Trigonal La3LuZr4O14 from first principles

This crystal was modelled from La2Zr2O7 (Fd-3m) by replacing 25% of the La by Lu in an ordered pattern.

The DFT code relaxed the cell in PBEsol, with the DFT code's soft PAW datasets, plane waves to 420 eV, Gaussian smearing of 0.02 eV. A copy was also relaxed with the machine-learned potential SevenNet-l3i5.

Computing times, on virtual CPUs of a shared Intel Xeon (Granite Rapids) server
Method | k-points | One run
PBEsol | 3×3×3 | 71 s on 1 CPU
SevenNet-l3i5 | n/a | 2 s on 1 CPU
One run is the wall time to compute the 22-atom cell from scratch, at fixed geometry with those k-points, plus any analysis of its bands, orbitals and charges, which differs between methods.

A machine-learned potential finds that this structure, once disturbed, distorts and gains at least 15 meV per atom.

data_La3LuZr4O14
_symmetry_space_group_name_H-M 'R-3m'
_symmetry_Int_Tables_number 166
_cell_length_a 7.532
_cell_length_b 7.532
_cell_length_c 18.413
_cell_angle_alpha 90
_cell_angle_beta 90
_cell_angle_gamma 120
loop_
_atom_site_label
_atom_site_fract_x
_atom_site_fract_y
_atom_site_fract_z
O1 0 0 0.3824
O2 0.1415 0.2829 0.1935
O3 0.2801 0.1401 0.0549
Zr1 0 0 0
Zr2 0 0.5 0.5
Lu1 0 0 0.5
La1 0 0.5 0

La has 8 O at 2.35 to 2.59 Å; Lu has 8 O at 2.16 to 2.55 Å; Zr has 6 O at 2.09 Å.

Property | Method and value
Band gap (eV) | PBEsol gives 3.43
Formation energy (eV/atom) | PBEsol gives −3.540, SevenNet-l3i5 gives −3.446
Volume per atom (Å³) | PBEsol gives 13.71, SevenNet-l3i5 gives 14.29
Bulk modulus (GPa) | PBEsol gives 171, SevenNet-l3i5 gives 158
Harmonic-mean electron mass (m_e) | PBEsol gives 0.719
Shear modulus (GPa) | PBEsol gives 88, SevenNet-l3i5 gives 80

In PBEsol the gap is direct; the valence edge is mainly O p.

At 0 K, PBEsol finds it unstable, with imaginary vibration at the zone centre (down to 94i cm⁻¹).